Relaxed structures: Nb3Sb

One point defect at a time was put into Nb3Sb: Nb vacancy; Sb-on-Nb antisite; Sb vacancy. The perfect cell has 32 atoms. Its lattice was held, and the atoms relaxed.

A neutral Nb vacancy in Nb3Sb (Pm-3n), 32-atom cell, relaxed in r2SCAN (VASP):
{"group": "I-4m2", "cell": {"a": 10.556, "c": 10.556}, "sites": [["Nb", "2b", 0, 0, 0.5], ["Nb", "2c", 0, 0.5, 0.25], ["Nb", "2d", 0, 0.5, 0.75], ["Nb", "4e", 0, 0, 0.2454], ["Nb", "4f", 0, 0.5, 0.5005], ["Nb", "16j", 0.1248, 0.2504, 0.6256], ["Nb", "16j", 0.1253, 0.2525, 0.1284], ["Sb", "8i", 0, 0.2478, 0.8776], ["Sb", "8i", 0, 0.2491, 0.3764]]}

A neutral Nb vacancy in Nb3Sb (Pm-3n), 32-atom cell, relaxed in PBEsol (VASP):
{"group": "I-4m2", "cell": {"a": 10.469, "c": 10.469}, "sites": [["Nb", "2b", 0, 0, 0.5], ["Nb", "2c", 0, 0.5, 0.25], ["Nb", "2d", 0, 0.5, 0.75], ["Nb", "4e", 0, 0, 0.2457], ["Nb", "4f", 0, 0.5, 0.5007], ["Nb", "16j", 0.1248, 0.2505, 0.6258], ["Nb", "16j", 0.1254, 0.2522, 0.128], ["Sb", "8i", 0, 0.2473, 0.8775], ["Sb", "8i", 0, 0.2491, 0.3763]]}

A neutral Sb-on-Nb antisite in Nb3Sb (Pm-3n), 32-atom cell, relaxed in r2SCAN (VASP):
{"group": "I-4m2", "cell": {"a": 10.556, "c": 10.556}, "sites": [["Nb", "2b", 0, 0, 0.5], ["Nb", "2c", 0, 0.5, 0.25], ["Nb", "2d", 0, 0.5, 0.75], ["Nb", "4e", 0, 0, 0.2532], ["Nb", "4f", 0, 0.5, 0.002], ["Nb", "16j", 0.1248, 0.2484, 0.6245], ["Nb", "16j", 0.126, 0.251, 0.1235], ["Sb", "2a", 0, 0, 0], ["Sb", "8i", 0, 0.2501, 0.3749], ["Sb", "8i", 0, 0.2608, 0.8704]]}

A neutral Sb-on-Nb antisite in Nb3Sb (Pm-3n), 32-atom cell, relaxed in PBEsol (VASP):
{"group": "I-4m2", "cell": {"a": 10.469, "c": 10.469}, "sites": [["Nb", "2b", 0, 0, 0.5], ["Nb", "2c", 0, 0.5, 0.25], ["Nb", "2d", 0, 0.5, 0.75], ["Nb", "4e", 0, 0, 0.2537], ["Nb", "4f", 0, 0.5, 0.0019], ["Nb", "16j", 0.1249, 0.2486, 0.6245], ["Nb", "16j", 0.126, 0.2508, 0.124], ["Sb", "2a", 0, 0, 0], ["Sb", "8i", 0, 0.2502, 0.375], ["Sb", "8i", 0, 0.2603, 0.8705]]}

A neutral Sb vacancy in Nb3Sb (Pm-3n), 32-atom cell, relaxed in r2SCAN (VASP):
{"group": "Im-3", "cell": {"a": 10.556}, "sites": [["Nb", "24g", 0, 0.1251, 0.2478], ["Nb", "24g", 0, 0.3733, 0.2507], ["Sb", "6b", 0, 0, 0.5], ["Sb", "8c", 0.25, 0.25, 0.25]]}

A neutral Sb vacancy in Nb3Sb (Pm-3n), 32-atom cell, relaxed in PBEsol (VASP):
{"group": "Im-3", "cell": {"a": 10.469}, "sites": [["Nb", "24g", 0, 0.1245, 0.2469], ["Nb", "24g", 0, 0.3736, 0.2507], ["Sb", "6b", 0, 0, 0.5], ["Sb", "8c", 0.25, 0.25, 0.25]]}
